Computed properties of BeCu2SnTe4 (I-4)

The starting structure is a calculated one, made by putting other elements into a structure from the Materials Project or the Crystallography Open Database and relaxing it with the learned potential PET-OMat.

We optimised the atoms and lattice with plane-wave r2SCAN in VASP, keeping the symmetry. We then ran the hybrid HSE06 (VASP) on the result. For comparison we relaxed it with PBEsol (VASP) and the machine-learned potential PET-MAD-S 1.6.

Computing times, on virtual CPUs of a shared AMD EPYC server
Method | k-points | One run
r2SCAN (VASP) | 9×9×9 | not given
r2SCAN (GPAW) | 9×9×9 | 8.1 min on 8 CPUs
PBEsol (VASP) | 9×9×9 | not given
SCAN (VASP) | 9×9×9 | not given
HSE06 (VASP) | 5×5×5 | not given
PET-MAD-S 1.6 | n/a | under 1 s on 1 CPU
One run is the wall time to compute the 8-atom cell from scratch, at fixed geometry with those k-points, plus any analysis of its bands, orbitals and charges, which differs between methods.

Spin-orbit coupling is left out of the properties listed below, though the crystal holds Te.

data_BeCu2SnTe4
_symmetry_space_group_name_H-M 'I-4'
_symmetry_Int_Tables_number 82
_cell_length_a 6.023
_cell_length_b 6.023
_cell_length_c 11.941
_cell_angle_alpha 90
_cell_angle_beta 90
_cell_angle_gamma 90
loop_
_atom_site_label
_atom_site_fract_x
_atom_site_fract_y
_atom_site_fract_z
Be1 0 0 0.5
Cu1 0 0 0
Cu2 0.5 0 0.25
Sn1 0 0.5 0.25
Te1 0.2746 0.2413 0.1135

Be has 4 Te at 2.47 Å; Cu has 4 Te at 2.57 to 2.59 Å; Sn has 4 Te at 2.80 Å.

Property | Method and value
Band gap (eV) | r2SCAN gives 0.25, HSE06 gives 0.75, PBEsol gives 0.00
Formation energy (eV/atom) | r2SCAN gives −0.249, PBEsol gives −0.156, PET-MAD-S 1.6 gives −0.253
Volume per atom (Å³) | r2SCAN gives 27.08, PBEsol gives 26.41, PET-MAD-S 1.6 gives 27.15
Bulk modulus (GPa) | PET-MAD-S 1.6 gives 50

At 0 K, PET-MAD-S 1.6 finds no imaginary vibration in a supercell of 64 atoms.